Relaxed structures: Ba3Zr2O7

The amount of Cl in Ba3Zr2O7 was varied, by putting it in place of one O atom (site 2 of 3) in cells of 24 and 12 atoms. In each cell the atoms and the lattice relaxed.

Cl substituting for O (site 2 of 3) in Ba3Zr2O7 (I4/mmm), 7.14% Cl, relaxed in PBEsol (VASP):
{"group": "Cmmm", "cell": {"a": 5.923, "b": 22.361, "c": 5.922}, "sites": [["Ba", "2a", 0, 0, 0], ["Ba", "2c", 0, 0.5, 0.5], ["Ba", "4i", 0, 0.1892, 0], ["Ba", "4j", 0, 0.3157, 0.5], ["Cl", "2d", 0, 0, 0.5], ["O", "2b", 0, 0.5, 0], ["O", "4i", 0, 0.3076, 0], ["O", "4j", 0, 0.201, 0.5], ["O", "16r", 0.2474, 0.0994, 0.2523], ["Zr", "4i", 0, 0.4016, 0], ["Zr", "4j", 0, 0.1127, 0.5]]}

Cl substituting for O (site 2 of 3) in Ba3Zr2O7 (I4/mmm), 7.14% Cl, relaxed in r2SCAN (VASP):
{"group": "Cmmm", "cell": {"a": 5.961, "b": 22.588, "c": 5.96}, "sites": [["Ba", "2a", 0, 0, 0], ["Ba", "2c", 0, 0.5, 0.5], ["Ba", "4i", 0, 0.1894, 0], ["Ba", "4j", 0, 0.3153, 0.5], ["Cl", "2d", 0, 0, 0.5], ["O", "2b", 0, 0.5, 0], ["O", "4i", 0, 0.3083, 0], ["O", "4j", 0, 0.2, 0.5], ["O", "16r", 0.2475, 0.0995, 0.2523], ["Zr", "4i", 0, 0.4016, 0], ["Zr", "4j", 0, 0.1125, 0.5]]}

Cl substituting for O (site 2 of 3) in Ba3Zr2O7 (I4/mmm), 14.3% Cl, relaxed in PBEsol (VASP):
{"group": "I4/mmm", "cell": {"a": 4.201, "c": 23.36}, "sites": [["Ba", "2a", 0, 0, 0], ["Ba", "4e", 0, 0, 0.1891], ["Cl", "2b", 0, 0, 0.5], ["O", "4e", 0, 0, 0.3009], ["O", "8g", 0, 0.5, 0.1066], ["Zr", "4e", 0, 0, 0.3864]]}

Cl substituting for O (site 2 of 3) in Ba3Zr2O7 (I4/mmm), 14.3% Cl, relaxed in r2SCAN (VASP):
{"group": "I4/mmm", "cell": {"a": 4.23, "c": 23.615}, "sites": [["Ba", "2a", 0, 0, 0], ["Ba", "4e", 0, 0, 0.1894], ["Cl", "2b", 0, 0, 0.5], ["O", "4e", 0, 0, 0.3015], ["O", "8g", 0, 0.5, 0.1067], ["Zr", "4e", 0, 0, 0.3862]]}
